Relaxed structures from a DFT study of interstitial Si in HfZrO4 (Cmmm)

They can include metastable forms and reference structures, such as a clean host or a free molecule. Learned potentials proposed many of the starting structures, and made any amorphous part.

A periodic cell (Hf12O48SiZr12, charge +2), relaxed in r2SCAN:
73
Lattice="6.855 -6.8707 0 -6.855 -6.8707 0 0 0 -9.7154" pbc="T T T"
Hf 3.528 -10.157 -9.669
O 4.778 -6.908 -9.694
Hf -0.018 -6.821 -9.687
O -1.333 -3.394 -9.684
O 1.318 -3.416 -9.711
Hf 3.351 -3.391 -9.663
O -1.403 -10.271 -9.558
O -4.782 -7.136 -9.561
Hf -0.014 -0.124 -9.644
O 0.036 -12.445 -8.123
Zr 0.06 -10.37 -8.076
O 3.351 -8.962 -8.058
O 0.081 -8.247 -8.141
Zr -3.393 -6.864 -8.085
Zr 3.423 -6.825 -8.078
O 0 -5.571 -8.054
O -3.459 -4.717 -8.137
O 3.397 -4.744 -8.095
Zr 0.027 -3.479 -8.052
O -3.388 -8.993 -8.042
O -0.055 -1.357 -8.043
O -1.261 -10.371 -6.471
Hf -3.391 -10.302 -6.467
O 1.361 -10.346 -6.466
Hf 0.027 -6.961 -6.467
Hf -6.829 -6.867 -6.468
O -2.036 -6.912 -6.469
O 2.086 -6.859 -6.466
O -4.761 -6.827 -6.467
O 4.78 -6.816 -6.468
Hf -3.415 -3.481 -6.466
O -1.35 -3.467 -6.469
O 1.364 -3.433 -6.464
Zr 0.046 -10.369 -4.865
O -3.385 -8.992 -4.889
O 3.355 -8.964 -4.874
Zr 3.426 -6.826 -4.856
O -0.004 -5.57 -4.88
Zr 0.018 -3.476 -4.882
O -0.057 -1.356 -4.89
O 0.033 -12.444 -4.815
O 0.08 -8.247 -4.794
Zr -3.39 -6.867 -4.849
O -3.456 -4.717 -4.797
O 3.398 -4.746 -4.84
O -1.407 -10.278 -3.378
O -4.785 -7.126 -3.376
Hf 3.522 -10.16 -3.262
Hf 3.348 -3.398 -3.271
Hf -0.014 -0.12 -3.292
O 4.778 -6.903 -3.239
O -2.087 -6.818 -3.21
Hf -0.017 -6.819 -3.248
O 2.079 -6.822 -3.216
O -1.335 -3.397 -3.247
O 1.316 -3.418 -3.223
O 1.338 -10.622 -2.911
O -0.129 -12.284 -1.606
Si 1.585 -11.802 -1.605
Zr -0.537 -10.08 -1.615
O -3.275 -9.006 -1.612
O 3.421 -8.921 -1.609
O -0.017 -8.164 -1.61
Zr -3.547 -6.874 -1.609
Zr 3.421 -6.792 -1.61
O 0.008 -5.519 -1.61
O 3.514 -4.7 -1.608
O -3.378 -4.633 -1.607
Zr -0.015 -3.444 -1.609
O 0.002 -1.313 -1.612
O 1.336 -10.62 -0.301
O -2.087 -6.819 -0.008
O 2.078 -6.821 -0.003

A periodic cell (Hf12O48SiZr12, charge +4), relaxed in r2SCAN:
73
Lattice="6.855 -6.8707 0 -6.855 -6.8707 0 0 0 -9.7154" pbc="T T T"
O -1.368 -10.325 -9.71
O -2.072 -6.853 -9.709
O 4.722 -6.932 -9.698
Hf 0.032 -6.838 -9.694
Hf 3.385 -3.472 -9.694
O -1.307 -3.376 -9.697
Hf 3.598 -10.059 -9.609
Hf -0.182 -0.248 -9.61
O -0.029 -12.475 -8.167
O -3.411 -4.704 -8.168
Zr -0.1 -10.352 -8.052
O -3.474 -8.934 -8.144
O 0.035 -8.246 -8.143
O 0.006 -5.587 -8.072
O 3.409 -4.721 -8.072
O 3.387 -8.927 -8.027
Zr -3.34 -6.828 -8.049
Zr 3.352 -6.79 -8.044
Zr 0.064 -3.518 -8.044
O 0.03 -1.381 -8.029
Hf 0.007 -13.703 -6.469
O 1.324 -10.359 -6.52
O -1.352 -10.31 -6.469
Hf -3.458 -10.225 -6.467
Hf 0.017 -6.954 -6.467
O -2.088 -6.867 -6.469
O 4.787 -6.85 -6.496
O -4.764 -6.82 -6.519
Hf -3.447 -3.478 -6.467
O -1.372 -3.461 -6.496
O 2.083 -6.873 -6.437
O 1.331 -3.434 -6.437
Zr 0.067 -10.327 -4.865
O 3.395 -8.982 -4.859
Zr -3.508 -6.855 -4.866
Zr 3.501 -6.845 -4.867
O 0.009 -5.556 -4.905
O 3.405 -4.753 -4.905
Zr -0.087 -3.463 -4.866
O 0.019 -1.327 -4.859
O 0.061 -12.44 -4.827
O -3.469 -8.964 -4.834
O 0.029 -8.216 -4.835
O -3.5 -4.74 -4.825
O -1.413 -10.343 -3.331
Hf 3.374 -10.218 -3.279
O 2.116 -6.861 -3.255
O -2.028 -6.839 -3.331
Hf 0.078 -6.8 -3.299
Hf 3.336 -3.51 -3.299
O 1.298 -3.449 -3.254
Hf 0.042 -0.091 -3.281
O 4.827 -6.83 -3.204
O -1.412 -3.478 -3.203
O 1.273 -10.285 -3.139
O -4.715 -6.893 -3.14
Zr -0.303 -10.101 -1.721
Zr -3.137 -7.08 -1.721
O -3.353 -9.042 -1.634
O 3.42 -8.984 -1.614
O -0.089 -8.137 -1.633
Zr 3.406 -6.844 -1.639
O -0.012 -5.545 -1.622
O -3.693 -4.828 -1.553
O 3.428 -4.764 -1.622
Zr 0.009 -3.465 -1.638
O -0.004 -1.325 -1.613
O 0.253 -12.353 -1.549
Si 1.709 -12.025 -0.848
O 1.397 -10.588 -0.1
O -4.834 -6.591 -0.101
O 2.078 -6.865 -0.006
O 1.338 -3.447 -0.006

A periodic cell (Hf12O48SiZr12), relaxed in r2SCAN:
73
Lattice="6.855 -6.8707 0 -6.855 -6.8707 0 0 0 -9.7154" pbc="T T T"
Hf -3.419 -10.274 -9.666
Hf -6.808 -6.886 -9.692
O -4.735 -6.862 -9.698
O 4.805 -6.904 -9.657
Hf -3.43 -3.51 -9.69
O 1.356 -3.407 -9.702
O 1.37 -10.529 -9.599
O 2.162 -6.367 -9.403
O 3.413 -8.951 -8.159
O 0.076 -8.186 -8.182
O -0.077 -12.441 -8.071
Zr -0.014 -10.323 -8.108
O -3.42 -8.959 -8.079
Zr -3.316 -6.86 -8.109
O -0.057 -5.541 -8.099
O -3.346 -4.74 -8.075
Zr -0.023 -3.451 -8.106
O -0.01 -1.33 -8.09
Zr 3.493 -6.823 -7.98
O 3.601 -4.693 -8.029
Hf -3.409 -10.298 -6.45
O -1.343 -10.274 -6.463
O 1.357 -10.262 -6.499
Hf 3.429 -10.231 -6.504
O -4.784 -6.856 -6.541
O -2.072 -6.913 -6.46
Hf 0.017 -6.905 -6.54
O -1.337 -3.363 -6.478
O 1.362 -3.415 -6.51
Hf 0.002 -0.003 -6.47
O 2.095 -6.908 -6.42
O 4.775 -6.899 -6.325
O 0.048 -5.504 -4.963
O -3.4 -4.775 -4.977
O -0.009 -12.425 -4.878
Zr 0.008 -10.287 -4.871
O -0.065 -8.159 -4.861
Zr -3.543 -6.88 -4.902
Zr 0.041 -3.385 -4.887
O -3.419 -8.962 -4.84
O 3.475 -9.013 -4.824
Zr 3.42 -6.908 -4.76
O 3.356 -4.775 -4.818
O 0.023 -1.308 -4.828
O 1.401 -10.491 -3.397
Hf -0.192 -6.718 -3.357
O -1.347 -10.344 -3.271
O -2.178 -6.695 -3.312
Hf -3.377 -3.601 -3.324
O -1.313 -3.511 -3.259
O 1.364 -3.395 -3.252
Hf -0.038 -13.694 -3.228
Hf -3.406 -10.273 -3.238
O 1.942 -7.29 -3.169
O -4.796 -6.857 -3.23
O 4.732 -6.798 -3.163
Si 1.622 -8.445 -1.795
O -0.315 -8.087 -1.809
O 3.389 -8.979 -1.723
O 0.105 -5.509 -1.68
O 0.028 -12.445 -1.593
Zr -0.002 -10.352 -1.633
O -3.406 -8.962 -1.609
Zr -3.414 -6.884 -1.604
O -3.413 -4.762 -1.615
O 3.395 -4.697 -1.619
Zr 0.032 -3.395 -1.63
O -0.001 -1.313 -1.623
Zr 3.428 -6.72 -1.416
Hf 0.163 -6.835 -0.066
O -1.342 -10.257 -0.011
O -2.031 -6.819 -0.02
O -1.348 -3.427 -0.04

A periodic cell (Hf12O48SiZr12, charge -2), relaxed in r2SCAN:
73
Lattice="6.855 -6.8707 0 -6.855 -6.8707 0 0 0 -9.7154" pbc="T T T"
Hf -3.472 -3.628 -9.674
Hf 3.379 -3.436 -9.689
O 1.367 -10.697 -9.646
O -1.393 -10.302 -9.639
O 2.16 -6.478 -9.558
O -2.039 -6.672 -9.54
O 3.371 -8.989 -8.194
O -0.04 -12.463 -8.082
Zr 0.046 -10.317 -8.117
O -3.446 -8.965 -8.124
O 0.063 -8.218 -8.093
Zr -3.453 -6.866 -8.104
Zr 3.497 -6.855 -8.125
O 0.024 -5.533 -8.06
O 3.511 -4.716 -8.058
Zr 0.004 -3.469 -8.106
O 0.048 -1.343 -8.136
O -3.402 -4.743 -7.998
Hf -3.378 -10.275 -6.491
O -1.316 -10.294 -6.492
O 1.37 -10.309 -6.489
Hf 3.43 -10.183 -6.489
O -4.786 -6.856 -6.487
O -2.065 -6.939 -6.49
Hf 0.029 -6.873 -6.49
O 2.136 -6.907 -6.487
O 4.813 -6.941 -6.489
O 1.361 -3.414 -6.489
O -1.348 -3.34 -6.49
Hf 0.01 -0.041 -6.489
O -3.399 -4.742 -4.978
O -0.042 -12.464 -4.897
Zr 0.042 -10.316 -4.864
O -3.446 -8.967 -4.854
O 0.062 -8.217 -4.885
Zr -3.447 -6.87 -4.877
Zr 3.497 -6.854 -4.852
O 0.024 -5.53 -4.921
O 3.515 -4.716 -4.926
Zr 0.002 -3.467 -4.874
O 3.368 -8.989 -4.782
O 0.048 -1.342 -4.842
O -2.038 -6.668 -3.438
O 2.161 -6.46 -3.418
O 1.363 -10.701 -3.334
O -1.395 -10.307 -3.34
Hf -3.474 -3.629 -3.304
O -1.376 -3.418 -3.258
O 1.329 -3.444 -3.251
Hf 3.379 -3.443 -3.291
Hf -6.769 -6.871 -3.235
O -4.687 -6.878 -3.204
Hf 0.082 -6.916 -3.225
O 4.793 -6.916 -3.196
O -0.038 -12.449 -1.631
Zr -0.243 -10.357 -1.633
O -3.444 -9.007 -1.634
O 3.1 -9.019 -1.629
Si 1.366 -8.533 -1.636
O -0.921 -7.943 -1.633
Zr -3.011 -6.982 -1.633
Zr 3.336 -6.733 -1.632
O 0.038 -5.503 -1.629
O -3.275 -4.808 -1.632
O 3.501 -4.698 -1.629
Zr -0.059 -3.447 -1.632
O 0.045 -1.337 -1.632
O -4.687 -6.879 -0.059
O 4.795 -6.911 -0.063
Hf -6.771 -6.872 -0.027
Hf 0.081 -6.922 -0.041
O -1.375 -3.417 -0.004
O 1.33 -3.442 -0.013

A periodic cell (Hf12O48SiZr12, charge -4), relaxed in r2SCAN:
73
Lattice="6.855 -6.8707 0 -6.855 -6.8707 0 0 0 -9.7154" pbc="T T T"
O -1.299 -10.326 -9.673
O 2.006 -6.953 -9.682
O 4.74 -6.87 -9.695
Hf -0.062 -6.799 -9.71
Hf -3.347 -3.547 -9.713
O -1.23 -3.543 -9.657
O -2.179 -6.734 -9.618
O 0.043 -12.384 -8.099
Zr 0.071 -10.249 -8.087
O -3.412 -9.022 -8.099
O 3.532 -9.039 -8.097
O -0.082 -8.158 -8.102
Zr -3.545 -6.936 -8.096
Zr 3.398 -6.941 -8.103
O 0.03 -5.497 -8.111
O -3.477 -4.815 -8.09
O 3.419 -4.803 -8.094
Zr 0.103 -3.373 -8.099
O 0.004 -1.286 -8.092
O -2.189 -6.751 -6.553
Hf -3.324 -10.379 -6.455
O -1.288 -10.323 -6.509
O 1.439 -10.214 -6.486
O 2.004 -6.97 -6.501
O 4.742 -6.86 -6.5
Hf -0.077 -6.777 -6.496
O -1.232 -3.562 -6.549
Hf -3.349 -3.525 -6.488
O 1.423 -3.418 -6.457
O -4.837 -6.896 -6.442
Hf 6.773 -6.788 -6.441
O -0.539 -8.093 -5.055
O 3.979 -9.092 -5.034
O 0.022 -12.352 -4.87
Zr -3.461 -6.922 -4.864
O -0.044 -5.511 -4.869
O 3.457 -4.829 -4.905
Zr 0.059 -3.401 -4.88
O -0.007 -1.286 -4.853
Zr 0.09 -10.044 -4.778
O -3.401 -9.036 -4.848
Zr 3.329 -7.112 -4.789
O -3.382 -4.792 -4.847
O -2.163 -6.808 -3.259
O 1.959 -6.471 -3.282
Hf -0.037 -13.601 -3.233
O 1.53 -10.556 -3.175
O -1.348 -10.424 -3.24
Si 1.721 -8.625 -3.23
O -4.787 -6.892 -3.224
Hf -0.117 -6.935 -3.245
O 4.779 -6.809 -3.238
Hf 3.477 -3.621 -3.243
O -1.208 -3.49 -3.232
Hf -3.218 -3.397 -3.245
O 1.394 -3.427 -3.247
Zr 0.048 -10.056 -1.678
Zr 3.306 -7.116 -1.709
O -0.006 -12.358 -1.596
O -3.4 -9.046 -1.631
Zr -3.406 -6.933 -1.605
O -0.026 -5.522 -1.621
O -3.342 -4.81 -1.628
O 3.436 -4.833 -1.583
Zr 0.076 -3.409 -1.603
O -0.01 -1.292 -1.627
O 3.923 -9.099 -1.441
O -0.609 -8.094 -1.439
Hf -3.331 -10.391 -0.023
O 1.432 -10.209 -0.001
O -4.825 -6.9 -0.048
Hf 6.776 -6.802 -0.034
O 1.426 -3.42 -0.018

A periodic cell (Hf12O48SiZr12, charge -3, atomic moments summing to 0.7 μB), relaxed in r2SCAN:
73
Lattice="6.855 -6.8707 0 -6.855 -6.8707 0 0 0 -9.7154" pbc="T T T"
O -1.284 -10.327 -9.674
O 2.002 -6.967 -9.713
O 4.728 -6.863 -9.69
Hf -0.086 -6.795 -9.704
O -1.225 -3.552 -9.652
Hf -3.327 -3.534 -9.711
O -2.187 -6.741 -9.628
O 0.045 -12.383 -8.098
Zr 0.088 -10.253 -8.091
O -3.407 -9.02 -8.098
O 3.518 -9.034 -8.097
O -0.072 -8.159 -8.099
Zr -3.554 -6.929 -8.095
Zr 3.377 -6.938 -8.1
O 0.042 -5.501 -8.102
O -3.479 -4.811 -8.094
O 3.412 -4.803 -8.095
Zr 0.117 -3.38 -8.097
O -0.002 -1.289 -8.095
O -2.192 -6.751 -6.553
Hf -3.327 -10.376 -6.457
O -1.279 -10.325 -6.513
O 1.438 -10.212 -6.464
O 2.002 -6.973 -6.477
O 4.729 -6.86 -6.507
Hf -0.093 -6.787 -6.492
O -1.226 -3.561 -6.547
Hf -3.328 -3.524 -6.487
O 1.43 -3.419 -6.454
O -4.843 -6.896 -6.44
Hf 6.771 -6.801 -6.449
O 3.961 -9.089 -5.029
O -0.529 -8.096 -5.036
O -0.006 -12.356 -4.872
Zr -3.46 -6.922 -4.865
O -0.034 -5.517 -4.861
O 3.472 -4.827 -4.895
Zr 0.064 -3.399 -4.878
O -0.013 -1.287 -4.855
Zr 0.073 -10.086 -4.817
O -3.396 -9.034 -4.85
Zr 3.342 -7.086 -4.816
O -3.383 -4.792 -4.847
O 1.98 -6.497 -3.259
Hf -0.038 -13.616 -3.237
O 1.499 -10.56 -3.211
O -1.326 -10.369 -3.241
Si 1.718 -8.623 -3.232
O -4.799 -6.891 -3.231
Hf -0.129 -6.901 -3.243
O -2.17 -6.804 -3.25
O 4.763 -6.845 -3.239
Hf 3.479 -3.596 -3.241
O -1.209 -3.498 -3.236
Hf -3.219 -3.42 -3.241
O 1.4 -3.425 -3.243
Zr 3.333 -7.088 -1.673
O -0.021 -12.357 -1.601
Zr 0.053 -10.091 -1.649
O -3.394 -9.039 -1.629
Zr -3.429 -6.929 -1.608
O -0.023 -5.523 -1.622
O -3.36 -4.8 -1.631
O 3.461 -4.828 -1.588
Zr 0.072 -3.403 -1.605
O -0.014 -1.29 -1.625
O 3.936 -9.093 -1.448
O -0.565 -8.095 -1.448
Hf -3.33 -10.382 -0.019
O 1.433 -10.21 -0.018
O -4.835 -6.897 -0.046
Hf 6.775 -6.807 -0.029
O 1.431 -3.42 -0.024

A periodic cell (Hf12O48SiZr12, charge -1, atomic moments summing to 0.6 μB), relaxed in r2SCAN:
73
Lattice="6.855 -6.8707 0 -6.855 -6.8707 0 0 0 -9.7154" pbc="T T T"
O 1.356 -10.564 -9.669
Hf -3.451 -3.646 -9.662
Hf 3.369 -3.437 -9.686
O -1.396 -10.31 -9.64
O 2.151 -6.532 -9.567
O -2.04 -6.648 -9.55
O 3.392 -8.996 -8.194
O -0.006 -12.454 -8.095
Zr 0.031 -10.321 -8.106
O -3.45 -8.973 -8.122
O 0.068 -8.211 -8.136
Zr -3.448 -6.88 -8.098
Zr 3.502 -6.865 -8.121
O 0.018 -5.539 -8.063
O 3.496 -4.728 -8.065
Zr -0.001 -3.462 -8.1
O 0.049 -1.341 -8.13
O -3.429 -4.753 -7.997
Hf -3.394 -10.293 -6.49
O -1.327 -10.285 -6.49
O 1.361 -10.283 -6.49
Hf 3.425 -10.185 -6.489
O -2.057 -6.951 -6.49
O -4.778 -6.863 -6.488
Hf 0.033 -6.893 -6.49
O 2.136 -6.926 -6.488
O 4.822 -6.922 -6.49
O -1.354 -3.355 -6.49
O 1.353 -3.424 -6.489
Hf 0.019 -0.031 -6.49
O -3.427 -4.752 -4.98
O -0.008 -12.455 -4.886
Zr 0.03 -10.321 -4.876
O -3.449 -8.973 -4.857
Zr -3.445 -6.881 -4.881
Zr 3.504 -6.865 -4.856
O 0.017 -5.539 -4.916
O 3.495 -4.729 -4.915
Zr -0.002 -3.462 -4.878
O 3.391 -8.997 -4.783
O 0.069 -8.211 -4.843
O 0.048 -1.341 -4.85
O -2.039 -6.648 -3.427
O 2.151 -6.531 -3.411
O 1.352 -10.568 -3.311
O -1.398 -10.312 -3.342
Hf -3.453 -3.647 -3.316
O -1.377 -3.42 -3.255
O 1.323 -3.449 -3.252
Hf 3.369 -3.438 -3.294
Hf -6.763 -6.881 -3.241
O -4.684 -6.877 -3.205
Hf 0.059 -6.872 -3.229
O 4.803 -6.909 -3.199
O -0.014 -12.447 -1.632
Zr -0.275 -10.387 -1.635
O -3.449 -9.009 -1.633
O 3.115 -9.021 -1.63
Si 1.423 -8.59 -1.63
O -0.905 -7.96 -1.632
Zr -3.03 -6.985 -1.631
Zr 3.369 -6.724 -1.631
O 0.038 -5.496 -1.631
O -3.301 -4.809 -1.631
O 3.497 -4.7 -1.632
Zr -0.053 -3.426 -1.632
O 0.049 -1.337 -1.632
O -4.684 -6.878 -0.059
O 4.803 -6.907 -0.063
Hf -6.765 -6.882 -0.023
Hf 0.059 -6.871 -0.034
O -1.375 -3.42 -0.007
O 1.324 -3.449 -0.011

A periodic cell (Hf12O48SiZr12, charge +1, atomic moments summing to 0.8 μB), relaxed in r2SCAN:
73
Lattice="6.855 -6.8707 0 -6.855 -6.8707 0 0 0 -9.7154" pbc="T T T"
Hf 3.517 -10.169 -9.662
O 4.782 -6.893 -9.705
Hf -0.018 -6.823 -9.686
O 2.079 -6.833 -9.712
O -1.333 -3.398 -9.695
O 1.313 -3.424 -9.706
Hf 3.36 -3.402 -9.669
O -1.422 -10.266 -9.611
Hf -0.008 -0.111 -9.645
O -4.785 -7.117 -9.541
O 0.026 -12.454 -8.115
O -3.414 -8.992 -8.051
O 3.413 -8.953 -8.066
O 0.062 -8.227 -8.143
Zr -3.381 -6.871 -8.08
Zr 3.436 -6.827 -8.081
O -0.007 -5.567 -8.055
O 3.38 -4.75 -8.094
O -3.414 -4.729 -8.133
Zr 0.018 -3.475 -8.054
Zr 0.026 -10.366 -8.022
O -0.056 -1.354 -8.05
Hf -3.404 -10.298 -6.465
O -1.349 -10.338 -6.475
O 1.437 -10.248 -6.493
Hf 0.033 -6.971 -6.468
Hf -6.825 -6.866 -6.469
O -2.034 -6.923 -6.462
O 2.092 -6.864 -6.47
O -4.758 -6.825 -6.467
O 4.783 -6.809 -6.468
Hf -3.414 -3.48 -6.466
O -1.339 -3.447 -6.471
O 1.345 -3.436 -6.464
Zr 0.045 -10.365 -4.905
O -3.426 -8.989 -4.88
O 3.412 -8.954 -4.871
Zr 3.43 -6.829 -4.856
O -0.01 -5.567 -4.881
Zr 0.007 -3.476 -4.88
O -0.059 -1.355 -4.887
O 0.026 -12.453 -4.823
O 0.07 -8.225 -4.795
Zr -3.386 -6.872 -4.847
O 3.38 -4.752 -4.84
O -3.417 -4.729 -4.801
O -4.795 -7.084 -3.381
O -1.436 -10.259 -3.334
Hf 3.507 -10.171 -3.271
Hf -0.02 -6.822 -3.25
Hf 3.353 -3.407 -3.263
Hf -0.02 -0.111 -3.294
O 4.776 -6.892 -3.231
O -2.089 -6.841 -3.204
O 2.077 -6.834 -3.222
O -1.34 -3.403 -3.235
O 1.307 -3.424 -3.23
O 1.376 -10.652 -2.898
O -0.106 -12.301 -1.613
Si 1.623 -11.812 -1.596
Zr -0.469 -10.092 -1.624
O -3.392 -9.001 -1.61
O 3.419 -8.927 -1.609
O 0.005 -8.154 -1.61
Zr -3.554 -6.89 -1.604
Zr 3.412 -6.803 -1.608
O 0.01 -5.519 -1.61
O 3.471 -4.717 -1.609
O -3.353 -4.649 -1.607
Zr -0.008 -3.442 -1.61
O 0.011 -1.309 -1.611
O 1.375 -10.65 -0.295
O -2.086 -6.839 -0.012

A periodic cell (Hf12O48SiZr12, charge +3, atomic moments summing to 0.7 μB), relaxed in r2SCAN:
73
Lattice="6.855 -6.8707 0 -6.855 -6.8707 0 0 0 -9.7154" pbc="T T T"
O -4.804 -6.935 -9.665
O 4.768 -6.887 -9.698
O -2.079 -6.833 -9.7
Hf 0 -6.826 -9.674
O -1.336 -3.42 -9.69
Hf 3.353 -3.435 -9.658
O -1.4 -10.322 -9.567
Hf 3.541 -10.132 -9.643
Hf -0.038 -0.147 -9.641
O 0.007 -12.46 -8.114
Zr 0.051 -10.386 -8.069
O -3.439 -8.962 -8.085
O 3.36 -8.949 -8.054
O 0.071 -8.263 -8.142
Zr -3.43 -6.836 -8.084
Zr 3.409 -6.807 -8.069
O -3.452 -4.703 -8.137
O 3.401 -4.727 -8.066
O -0.001 -5.585 -8.049
Zr 0.028 -3.495 -8.048
O -0.024 -1.372 -8.047
O 1.361 -10.365 -6.468
O -1.274 -10.338 -6.469
Hf -3.403 -10.243 -6.468
Hf 0.004 -6.981 -6.467
O -2.072 -6.897 -6.467
O 2.071 -6.863 -6.467
O -4.776 -6.818 -6.467
O 4.768 -6.838 -6.467
Hf -3.412 -3.474 -6.467
O -1.346 -3.467 -6.467
O 1.365 -3.437 -6.466
Hf 0.001 -0.005 -6.467
Zr 0.045 -10.386 -4.872
O 3.361 -8.95 -4.88
Zr 3.409 -6.807 -4.865
O -0.002 -5.584 -4.885
O 3.402 -4.728 -4.869
Zr 0.026 -3.494 -4.885
O -0.024 -1.372 -4.886
O 0.007 -12.459 -4.82
O -3.44 -8.961 -4.848
O 0.072 -8.263 -4.792
Zr -3.43 -6.837 -4.849
O -3.452 -4.703 -4.798
O -1.402 -10.323 -3.37
Hf 3.539 -10.133 -3.292
O -4.806 -6.923 -3.266
Hf 0 -6.825 -3.261
Hf 3.352 -3.437 -3.276
Hf -0.039 -0.145 -3.292
O 4.768 -6.887 -3.236
O -2.08 -6.833 -3.233
O 2.076 -6.827 -3.218
O -1.337 -3.421 -3.243
O 1.324 -3.431 -3.218
O 1.353 -10.615 -2.916
O 0.066 -12.369 -1.611
Si 1.658 -11.719 -1.61
Zr -0.54 -10.071 -1.612
O -3.216 -9.024 -1.611
O 3.433 -8.937 -1.609
O -0.034 -8.178 -1.61
Zr -3.413 -6.941 -1.608
Zr 3.415 -6.809 -1.609
O -0.008 -5.542 -1.609
O -3.463 -4.67 -1.609
O 3.506 -4.719 -1.609
Zr -0.003 -3.461 -1.609
O -0.026 -1.342 -1.609
O 1.351 -10.617 -0.301
O 2.076 -6.827 0
O 1.324 -3.43 -0.001

A periodic cell (Hf12O48SiZr12, charge +2), relaxed in r2SCAN:
73
Lattice="6.855 -6.8707 0 -6.855 -6.8707 0 0 0 -9.7154" pbc="T T T"
O 1.432 -10.432 -9.662
O -1.273 -10.279 -9.674
O 4.746 -6.963 -9.71
Hf -0.044 -6.876 -9.658
O 2.049 -6.886 -9.653
Hf -3.314 -3.557 -9.679
Hf 3.51 -3.54 -9.707
O -1.279 -3.335 -9.674
O -2.111 -7.042 -9.606
O -0.216 -5.386 -8.234
O -0.038 -12.437 -8.079
Zr 0.041 -10.375 -8.077
O -3.531 -9.098 -8.076
O 3.466 -9.072 -8.103
Zr -3.634 -7.034 -8.095
Zr 3.46 -6.94 -8.107
O 3.474 -4.849 -8.057
Zr 0.207 -3.308 -8.134
O 0.028 -1.284 -8.063
O 0.225 -8.251 -7.942
O -3.145 -4.895 -7.926
O 1.403 -10.412 -6.44
O -1.302 -10.331 -6.442
Hf 3.406 -10.236 -6.441
Si 0.474 -7.443 -6.445
O -2.337 -7.17 -6.443
O 2.123 -7.171 -6.442
O -4.888 -6.876 -6.442
O 4.737 -6.931 -6.441
Hf 6.777 -6.828 -6.442
Hf -1.207 -5.577 -6.444
O 1.4 -3.551 -6.439
O -1.232 -3.462 -6.44
Hf 3.496 -3.527 -6.443
O -3.142 -4.897 -4.958
O 0.222 -8.251 -4.938
O -0.039 -12.437 -4.804
Zr 0.037 -10.374 -4.805
O -3.526 -9.097 -4.809
O 3.466 -9.073 -4.78
Zr -3.633 -7.034 -4.79
Zr 3.458 -6.938 -4.777
O 3.474 -4.849 -4.828
O 0.03 -1.282 -4.818
O -0.212 -5.39 -4.657
Zr 0.2 -3.305 -4.747
O -2.111 -7.041 -3.279
O 1.432 -10.433 -3.223
O -1.275 -10.282 -3.209
O 4.745 -6.963 -3.173
Hf -0.043 -6.878 -3.236
O 2.05 -6.886 -3.228
Hf 6.814 -6.864 -3.158
Hf -3.318 -3.557 -3.206
Hf 3.506 -3.539 -3.178
O -1.28 -3.338 -3.21
O -4.807 -6.865 -3.128
O 1.422 -3.482 -3.137
O -0.072 -12.41 -1.582
Zr 0.121 -10.297 -1.584
O -3.373 -9.076 -1.585
O 3.416 -9.104 -1.584
O 0.024 -8.204 -1.585
Zr -3.346 -6.98 -1.586
Zr 3.345 -6.987 -1.584
O -0.072 -5.602 -1.585
O -3.248 -4.861 -1.584
O 3.494 -4.86 -1.583
Zr -0.012 -3.462 -1.585
O 0.019 -1.333 -1.584
O -4.807 -6.867 -0.043
Hf 6.815 -6.87 -0.011
O 1.422 -3.48 -0.033

A periodic cell (Hf12O48SiZr12, charge +1, atomic moments summing to 0.7 μB), relaxed in r2SCAN:
73
Lattice="6.855 -6.8707 0 -6.855 -6.8707 0 0 0 -9.7154" pbc="T T T"
O 1.349 -10.196 -9.661
Hf 0.013 -6.904 -9.689
O 2.094 -6.933 -9.693
Hf -3.407 -3.417 -9.679
O -1.306 -3.421 -9.683
O 1.397 -3.393 -9.705
O 0.009 -12.409 -8.095
Zr -0.088 -10.283 -8.102
O -3.297 -9.006 -8.06
O 3.5 -8.942 -8.092
O -0.086 -8.18 -8.075
Zr -3.427 -6.856 -8.118
Zr 3.469 -6.858 -8.099
O 0.057 -5.537 -8.085
O 3.496 -4.753 -8.102
O -3.385 -4.743 -8.078
Zr 0.078 -3.42 -8.092
O -0.006 -1.32 -8.127
O 1.415 -10.168 -6.65
Hf -3.313 -10.387 -6.489
O -4.784 -6.932 -6.525
O 2.063 -6.946 -6.472
O -2.079 -6.778 -6.485
Hf -0.013 -6.827 -6.512
O -1.28 -3.457 -6.46
O 1.441 -3.375 -6.459
Hf -3.337 -3.347 -6.508
Hf -0.005 -0.053 -6.512
O -1.24 -10.414 -6.387
O 4.77 -6.886 -6.449
O -3.829 -4.659 -4.997
O 0.071 -12.46 -4.864
Zr 0.447 -10.501 -4.948
O -0.184 -8.355 -4.896
Zr -3.466 -6.693 -4.878
O 0.044 -5.538 -4.889
O 3.414 -4.815 -4.872
Zr 0.07 -3.405 -4.872
O 0.007 -1.329 -4.862
O -3.116 -9.043 -4.776
O 3.487 -9.04 -4.796
Zr 3.374 -6.984 -4.832
Si -1.651 -8.568 -4.006
O -1.302 -10.121 -3.364
O -4.761 -6.992 -3.257
O 1.447 -10.317 -3.19
O 2 -6.827 -3.229
O 4.759 -6.849 -3.232
O -2.319 -5.777 -3.226
Hf -3.269 -3.752 -3.184
Hf 3.341 -3.733 -3.155
O 1.375 -3.479 -3.217
O -1.256 -3.369 -3.236
Hf -0.008 -0.022 -3.227
Hf -0.175 -6.611 -3.146
O 0.018 -12.375 -1.659
O -3.392 -9.066 -1.701
O 3.513 -9.077 -1.665
Zr -3.372 -6.884 -1.672
Zr 0.158 -10.237 -1.589
O 0.066 -8.144 -1.632
Zr 3.393 -7.021 -1.622
Zr 0.004 -3.351 -1.565
O 0.003 -1.29 -1.608
O -0.024 -5.477 -1.512
O 3.453 -4.842 -1.532
O -3.638 -4.78 -1.417
O -1.31 -10.295 -0.069
Hf 0.02 -13.678 -0.014
Hf -3.377 -10.247 -0.004
O -4.75 -6.933 -0.03
O -2.06 -6.91 -0.018
O 4.783 -6.895 -0.018
